Relaxed structures from a DFT study of interstitial Ag in AlAs (F-43m)

They can include metastable forms and reference structures, such as a clean host or a free molecule. Learned potentials proposed many of the starting structures, and made any amorphous part.

A periodic cell (AgAl27As27, charge +1), relaxed in r2SCAN:
55
Lattice="-8.5181 0 8.5181 0 8.5181 8.5181 -8.5181 8.5181 0" pbc="T T T"
Al -2.741 2.732 0.034
Al -5.663 5.669 0.05
Al -0.023 2.734 2.749
Al -2.748 0.007 2.754
Al -5.664 2.834 2.842
Al -2.838 5.664 2.843
Al -8.501 5.67 2.852
Al -5.679 8.498 2.852
As -4.255 4.256 4.26
As -7.099 7.096 4.274
As -9.931 9.923 4.251
Al -5.676 0.046 5.677
Al -8.508 2.842 5.686
Al -2.837 2.834 5.668
Al -5.677 5.67 5.682
Al -0.046 5.675 5.668
Al -8.514 8.517 5.674
Al -2.848 8.5 5.684
Al -11.204 5.755 5.766
Al -5.748 11.21 5.751
As -7.103 4.269 7.106
As -4.271 7.097 7.103
As -12.773 9.957 7.103
As -9.952 12.772 7.097
As -9.903 7.179 7.18
As -7.166 9.916 7.168
Al -5.682 2.842 8.511
Al -8.522 5.665 8.523
Al -2.848 5.672 8.506
Al -5.67 8.52 8.517
Al -11.38 8.566 8.566
Al -8.56 11.384 8.562
As -9.931 4.245 9.938
As -7.181 7.183 9.9
As -15.592 9.886 9.896
As -4.247 9.923 9.938
As -12.807 12.805 9.929
As -9.893 15.58 9.898
As -12.767 7.103 9.959
As -9.991 10.001 9.991
As -7.094 12.769 9.956
Al -5.769 5.76 11.205
Al -8.566 8.567 11.381
Al -11.41 11.409 11.409
As -15.769 12.739 12.7
As -12.736 15.76 12.727
As -9.956 7.105 12.77
As -12.799 9.923 12.802
As -7.103 9.959 12.774
As -9.926 12.8 12.807
Ag -13.498 13.49 13.506
As -9.891 9.885 15.599
As -15.559 15.557 15.566
As -12.698 12.727 15.776
Al -16.98 16.968 16.987

A periodic cell (AgAl27As27, charge -1), relaxed in r2SCAN:
55
Lattice="-8.5181 0 8.5181 0 8.5181 8.5181 -8.5181 8.5181 0" pbc="T T T"
Ag -2.886 2.812 2.803
Al -0.057 2.828 2.803
Al -2.875 5.632 2.811
As -7.13 7.076 4.13
As -4.413 4.377 4.344
As -9.849 9.813 4.361
Al -2.882 2.831 5.632
Al -5.709 11.346 5.644
Al -0.03 5.655 5.655
Al -8.335 8.254 5.868
Al -6.062 5.978 5.999
As -7.137 4.107 7.066
As -10.071 7.076 7.074
As -4.194 7.073 7.062
As -12.809 9.915 7.064
As -7.14 9.994 7.068
As -9.971 12.755 7.072
Al -8.21 5.972 8.148
Al -5.969 8.216 8.237
Al -2.857 5.641 8.497
Al -11.417 8.5 8.5
Al -0.039 8.497 8.487
Al -14.224 11.298 8.499
Al -2.88 11.347 8.503
Al -8.561 11.351 8.498
Al -5.719 14.178 8.486
As -9.864 4.372 9.787
As -4.441 9.813 9.762
As -12.815 7.077 9.906
As -15.658 9.913 9.914
As -9.975 9.914 9.911
As -12.82 12.752 9.905
As -7.143 12.764 9.907
As -9.984 15.604 9.909
As -7.144 7.074 10.012
Al -5.711 5.641 11.349
Al -14.22 8.499 11.305
Al -2.889 8.519 11.319
Al -11.395 11.332 11.327
Al -5.699 11.352 11.327
Al -8.57 14.17 11.309
Al -8.565 8.502 11.357
As -12.81 9.914 12.748
As -7.131 9.921 12.741
As -9.977 12.757 12.748
As -12.816 15.602 12.741
As -9.969 7.073 12.752
As -15.652 12.75 12.751
Al -11.366 8.498 14.156
Al -5.719 8.499 14.166
Al -8.57 11.302 14.153
Al -11.417 14.168 14.156
As -9.981 9.917 15.59
As -12.819 12.76 15.58
As -15.653 15.603 15.588

A periodic cell (AgAl27As27, charge +1), relaxed in HSE06:
55
Lattice="-8.5181 0 8.5181 0 8.5181 8.5181 -8.5181 8.5181 0" pbc="T T T"
Al -2.828 2.827 0.021
Al -5.696 5.694 0.015
Al -8.524 8.517 0.012
Al -2.833 0.012 2.836
Al -0.017 2.828 2.832
Al -8.524 5.696 2.847
Al -5.699 8.52 2.842
Al -5.684 2.856 2.856
Al -2.854 5.687 2.857
As -4.268 4.272 4.272
As -7.103 7.105 4.268
As -9.956 9.956 4.266
Al -5.701 0.014 5.704
Al -8.519 2.832 5.709
Al -2.852 2.855 5.688
Al -5.683 5.687 5.686
Al -0.012 5.696 5.701
Al -8.526 8.531 5.655
Al -2.836 8.519 5.705
Al -11.27 5.783 5.785
Al -5.772 11.283 5.775
As -7.1 4.27 7.104
As -4.264 7.104 7.106
As -12.792 9.958 7.103
As -9.955 12.797 7.106
As -9.891 7.174 7.173
As -7.158 9.905 7.161
Al -5.705 2.833 8.523
Al -8.531 5.65 8.53
Al -2.84 5.699 8.528
Al -11.406 8.535 8.538
Al -5.652 8.533 8.528
Al -8.531 11.406 8.534
As -7.177 7.179 9.886
As -15.628 9.94 9.946
As -9.909 9.915 9.909
As -12.805 12.796 9.926
As -9.943 15.625 9.949
As -9.956 4.267 9.959
As -12.794 7.103 9.955
As -4.263 9.957 9.959
As -7.103 12.796 9.958
Al -5.788 5.79 11.266
Al -11.296 11.296 11.299
Al -8.537 8.537 11.407
As -9.952 7.103 12.796
As -12.788 9.928 12.796
As -7.101 9.957 12.794
As -15.654 12.792 12.77
Ag -12.815 12.827 12.804
As -9.925 12.791 12.808
As -12.789 15.656 12.785
As -9.94 9.94 15.633
As -15.624 15.625 15.629
As -12.768 12.787 15.655

A periodic cell (AgAl27As27, net moment 1 μB), relaxed in HSE06:
55
Lattice="-8.5181 0 8.5181 0 8.5181 8.5181 -8.5181 8.5181 0" pbc="T T T"
Al -2.839 2.839 0.017
Al -5.692 5.697 0.027
Al -8.525 8.517 0.013
Al -2.843 0.017 2.844
Al -0.015 2.84 2.842
Al -8.512 5.695 2.848
Al -5.691 8.514 2.849
Al -5.684 2.848 2.856
Al -2.853 5.692 2.857
As -4.269 4.274 4.271
As -7.109 7.114 4.274
As -9.953 9.957 4.26
Al -5.692 0.018 5.696
Al -8.522 2.844 5.7
Al -2.854 2.848 5.687
Al -5.685 5.692 5.688
Al -0.023 5.696 5.697
Al -8.534 8.536 5.666
Al -2.846 8.514 5.698
Al -11.293 5.753 5.765
Al -5.755 11.289 5.763
As -7.104 4.271 7.107
As -4.273 7.115 7.111
As -12.797 9.958 7.108
As -9.955 12.794 7.103
As -9.905 7.158 7.155
As -7.161 9.909 7.16
Al -5.696 2.844 8.525
Al -8.53 5.657 8.531
Al -2.844 5.698 8.515
Al -11.392 8.538 8.53
Al -5.664 8.536 8.535
Al -8.533 11.392 8.533
As -7.157 7.158 9.907
As -9.908 9.918 9.911
As -12.787 12.796 9.904
As -9.954 4.268 9.955
As -12.784 7.113 9.951
As -15.625 9.943 9.95
As -4.26 9.957 9.952
As -7.101 12.793 9.957
As -9.947 15.625 9.951
Al -5.762 5.756 11.292
Al -11.312 11.306 11.312
Al -8.529 8.538 11.397
As -9.948 7.114 12.79
As -12.788 9.914 12.793
As -7.106 9.957 12.8
As -15.672 12.79 12.791
Ag -12.808 12.807 12.804
As -9.905 12.793 12.79
As -12.786 15.673 12.788
As -9.945 9.943 15.628
As -15.623 15.625 15.626
As -12.787 12.79 15.674

A periodic cell (AgAl27As27, charge -1), relaxed in HSE06:
55
Lattice="-8.5181 0 8.5181 0 8.5181 8.5181 -8.5181 8.5181 0" pbc="T T T"
Al -0.008 0.005 0.014
Al -2.855 2.853 0.016
Al -5.695 5.704 0.038
Al -8.502 5.701 2.845
Al -2.857 0.031 2.856
Al -5.685 2.843 2.86
Al -0.017 2.855 2.858
Al -2.855 5.697 2.859
Al -5.691 8.511 2.854
As -4.273 4.279 4.276
As -7.115 7.123 4.28
As -9.949 9.958 4.26
Al -5.682 0.032 5.688
Al -2.859 2.843 5.689
Al -8.525 2.86 5.688
Al -11.335 5.718 5.724
Al -5.69 5.7 5.694
Al -0.035 5.699 5.699
Al -8.551 8.529 5.679
Al -2.854 8.514 5.695
Al -5.76 11.281 5.774
As -7.112 4.274 7.113
As -9.932 7.126 7.135
As -4.279 7.127 7.117
As -12.801 9.959 7.118
As -9.957 12.793 7.103
As -7.175 9.895 7.175
Al -5.685 2.86 8.527
Al -8.531 5.665 8.537
Al -2.846 5.703 8.504
Al -11.383 8.535 8.521
Al -8.54 11.38 8.54
Al -5.677 8.524 8.554
As -7.131 7.12 9.946
As -9.91 9.912 9.916
As -4.262 9.957 9.945
As -12.765 12.798 9.881
As -9.954 4.269 9.954
As -12.781 7.123 9.95
As -15.623 9.956 9.955
As -7.101 12.792 9.957
As -9.952 15.635 9.953
Al -5.711 5.714 11.34
Al -11.321 11.321 11.32
Al -8.518 8.532 11.392
As -9.949 7.123 12.789
As -12.791 9.899 12.792
As -7.114 9.959 12.805
Ag -12.816 12.727 12.826
As -15.693 12.786 12.82
As -9.884 12.799 12.768
As -12.785 15.702 12.793
As -9.95 9.954 15.626
As -15.624 15.634 15.624
As -12.813 12.793 15.696

A periodic cell (AgAl27As27, charge +1), relaxed in DD-RSH-CAM:
55
Lattice="-8.5181 0 8.5181 0 8.5181 8.5181 -8.5181 8.5181 0" pbc="T T T"
Al -2.828 2.827 0.021
Al -5.696 5.693 0.015
Al -8.524 8.516 0.012
Al -2.833 0.012 2.837
Al -0.017 2.828 2.833
Al -8.524 5.695 2.847
Al -5.699 8.521 2.843
Al -5.684 2.855 2.856
Al -2.854 5.687 2.857
As -4.268 4.272 4.272
As -7.103 7.105 4.268
As -9.956 9.957 4.266
Al -5.701 0.014 5.704
Al -8.519 2.832 5.709
Al -2.852 2.855 5.688
Al -5.683 5.686 5.686
Al -0.012 5.696 5.701
Al -8.526 8.531 5.655
Al -2.836 8.519 5.705
Al -11.268 5.785 5.787
Al -5.774 11.281 5.777
As -7.1 4.269 7.103
As -4.264 7.104 7.105
As -12.793 9.959 7.103
As -9.955 12.797 7.106
As -9.889 7.176 7.175
As -7.16 9.903 7.163
Al -5.705 2.833 8.524
Al -8.531 5.649 8.53
Al -2.841 5.698 8.528
Al -11.407 8.535 8.538
Al -5.651 8.533 8.528
Al -8.53 11.406 8.534
As -7.178 7.181 9.885
As -15.628 9.94 9.946
As -9.907 9.912 9.907
As -12.805 12.796 9.926
As -9.943 15.625 9.949
As -9.956 4.267 9.959
As -12.794 7.103 9.956
As -4.263 9.957 9.959
As -7.102 12.797 9.958
Al -5.79 5.791 11.265
Al -11.293 11.294 11.296
Al -8.537 8.537 11.408
As -9.952 7.103 12.796
As -12.788 9.929 12.795
As -7.101 9.958 12.794
As -15.654 12.792 12.77
Ag -12.814 12.826 12.804
As -9.925 12.791 12.807
As -12.789 15.657 12.786
As -9.94 9.94 15.633
As -15.624 15.625 15.629
As -12.769 12.787 15.655

A periodic cell (AgAl27As27, net moment 1 μB), relaxed in DD-RSH-CAM:
55
Lattice="-8.5181 0 8.5181 0 8.5181 8.5181 -8.5181 8.5181 0" pbc="T T T"
Al -2.839 2.838 0.016
Al -5.692 5.697 0.026
Al -8.525 8.516 0.013
Al -2.844 0.016 2.844
Al -0.014 2.84 2.842
Al -8.513 5.695 2.848
Al -5.683 2.848 2.857
Al -2.853 5.691 2.857
Al -5.69 8.514 2.85
As -4.269 4.274 4.271
As -7.108 7.113 4.274
As -9.953 9.958 4.258
Al -5.692 0.017 5.696
Al -8.523 2.843 5.7
Al -2.854 2.848 5.687
Al -5.684 5.691 5.687
Al -0.023 5.696 5.696
Al -8.534 8.536 5.664
Al -2.847 8.515 5.697
Al -11.289 5.757 5.769
Al -5.758 11.285 5.768
As -7.103 4.271 7.106
As -4.273 7.115 7.111
As -12.798 9.959 7.108
As -9.956 12.795 7.102
As -9.901 7.161 7.159
As -7.164 9.906 7.164
Al -5.696 2.843 8.527
Al -8.53 5.654 8.531
Al -2.845 5.698 8.516
Al -11.395 8.538 8.529
Al -5.661 8.536 8.535
Al -8.532 11.393 8.533
As -7.161 7.162 9.903
As -9.904 9.914 9.906
As -12.787 12.797 9.908
As -9.955 4.268 9.956
As -12.785 7.113 9.952
As -15.624 9.943 9.951
As -4.259 9.958 9.953
As -7.101 12.794 9.958
As -9.947 15.625 9.951
Al -5.766 5.761 11.288
Al -11.307 11.3 11.307
Al -8.528 8.538 11.399
As -9.949 7.114 12.79
As -12.788 9.919 12.793
As -7.105 9.958 12.801
As -15.668 12.79 12.791
Ag -12.807 12.806 12.803
As -9.909 12.793 12.79
As -12.786 15.67 12.788
As -9.945 9.942 15.628
As -15.623 15.625 15.626
As -12.787 12.79 15.671

A periodic cell (AgAl27As27, charge -1), relaxed in DD-RSH-CAM:
55
Lattice="-8.5181 0 8.5181 0 8.5181 8.5181 -8.5181 8.5181 0" pbc="T T T"
Al -0.008 0.004 0.014
Al -2.855 2.852 0.014
Al -5.695 5.704 0.036
Al -8.504 5.701 2.846
Al -2.857 0.028 2.856
Al -5.683 2.843 2.861
Al -0.015 2.854 2.858
Al -2.856 5.697 2.86
Al -5.69 8.512 2.855
As -4.273 4.279 4.276
As -7.115 7.123 4.28
As -9.95 9.959 4.258
Al -5.682 0.03 5.689
Al -2.86 2.843 5.688
Al -8.527 2.859 5.689
Al -11.329 5.725 5.732
Al -5.688 5.699 5.692
Al -0.033 5.699 5.699
Al -8.551 8.529 5.676
Al -2.855 8.514 5.695
Al -5.764 11.275 5.778
As -7.11 4.273 7.112
As -9.926 7.132 7.14
As -4.279 7.126 7.116
As -12.803 9.96 7.117
As -9.958 12.794 7.102
As -7.178 9.892 7.179
Al -5.685 2.859 8.53
Al -8.531 5.66 8.537
Al -2.846 5.703 8.506
Al -11.387 8.535 8.521
Al -8.54 11.382 8.539
Al -5.673 8.524 8.554
As -7.137 7.126 9.94
As -9.905 9.907 9.91
As -4.26 9.959 9.946
As -12.765 12.799 9.888
As -9.956 4.268 9.955
As -12.781 7.123 9.951
As -15.623 9.955 9.956
As -7.101 12.793 9.959
As -9.952 15.635 9.953
Al -5.719 5.721 11.333
Al -11.316 11.312 11.314
Al -8.519 8.532 11.395
As -9.949 7.122 12.789
As -12.79 9.905 12.792
As -7.113 9.96 12.807
Ag -12.815 12.73 12.824
As -15.687 12.786 12.82
As -9.891 12.799 12.769
As -12.785 15.695 12.793
As -9.951 9.953 15.625
As -15.624 15.634 15.624
As -12.812 12.793 15.69
